Crystal record: C10H15N3S8 (P1)

C10H15N3S8 was derived from C10H15N3O8 (P1) by replacing O by S.

Method
We optimised the atoms and lattice with plane-wave HSE06+D3 in VASP. For comparison we relaxed it with r2SCAN+D3(BJ) (our DFT code).

Computing times, on virtual CPUs of a shared AMD EPYC server
Method | k-points | One run
HSE06+D3 (VASP) | 3×2×2 | not given
r2SCAN+D3(BJ) (our DFT code) | 4×3×2 | 2 min on 1 CPU
revTPSS (VASP) | 4×3×2 | not given
v2-sregTM (VASP) | 4×3×2 | not given
DD-RSH-CAM (VASP) | 2×1×1 | not given
One run is the wall time to compute the 36-atom cell from scratch, at fixed geometry with those k-points, plus any analysis of its bands, orbitals and charges, which differs between methods. One run of DD-RSH-CAM (VASP) leaves out the run for its permittivity. Semilocal runs correct the energies, forces and stresses of HSE06+D3 (VASP) for a coarse k-mesh, and a single run's time leaves them out.

An atom moved by 1.5 Å as the cell relaxed, so its bonds may not be those that it was built with. The cell's proportions changed by 22% as it relaxed. The formation energy's elemental references include diamond-cubic C and the S8 molecule. HSE06+D3 (VASP): In tests on layered crystals, this functional mostly had a layer's own lattice within 1%, but put the layers 2 to 3% too far apart. The HSE06+D3 k-mesh is coarse, which can put its gap about 0.05 eV off.

Structure
The crystal is triclinic (P1). Its primitive cell in POSCAR format:
C10H15N3S8
1.0
5.9893 0.1154 -0.6493
1.4492 8.5835 0.0171
1.7167 2.7922 8.9825
H C N S
15 10 3 8
Direct
0.1003 0.4598 0.1234
0.124 0.9697 0.9831
0.5642 0.3765 0.0123
0.6708 0.5458 0.8927
0.3345 0.5318 0.7189
0.3242 0.0392 0.2809
0.333 0.9836 0.5313
0.9165 0.7372 0.147
0.4477 0.8357 0.8621
0.6849 0.5607 0.6272
0.6621 0.3778 0.6114
0.8158 0.3843 0.7433
0.6126 0.0182 0.0826
0.8853 0.8694 0.5444
0.4266 0.4441 0.3749
0.3385 0.6018 0.9691
0.1592 0.5731 0.0648
0.1632 0.8393 0.9956
0.5197 0.4881 0.9196
0.4651 0.4393 0.7851
0.3861 0.2732 0.8344
0.4378 0.7825 0.3557
0.479 0.9586 0.3291
0.5002 0.9907 0.4778
0.5545 0.1615 0.453
0.0548 0.7214 0.0787
0.3341 0.7695 0.9276
0.6698 0.4403 0.6853
0.5719 0.1107 0.8236
0.1213 0.2732 0.9031
0.2073 0.7323 0.4564
0.6121 0.6523 0.2848
0.7081 0.0244 0.2026
0.6844 0.833 0.6082
0.3177 0.3091 0.4217
0.8091 0.1984 0.4559

Stability
At 0 K, rVV10 in our DFT code finds no imaginary vibration at the zone centre.

Properties
Property | Method and value
Band gap (eV) | HSE06+D3 gives 2.57, r2SCAN+D3(BJ) gives 1.76
Formation energy (eV/atom) | r2SCAN+D3(BJ) gives −0.047
Volume per atom (Å³) | HSE06+D3 gives 12.97, r2SCAN+D3(BJ) gives 12.69

In HSE06+D3 the gap is indirect; the conduction edge is mainly C p and S p. The hybrid DD-RSH-CAM in the program VASP disagrees on the band gap, giving 3.96 eV. The machine-learned potential SevenNet-0+D3(BJ) disagrees on the volume per atom, giving 11.25 Å³.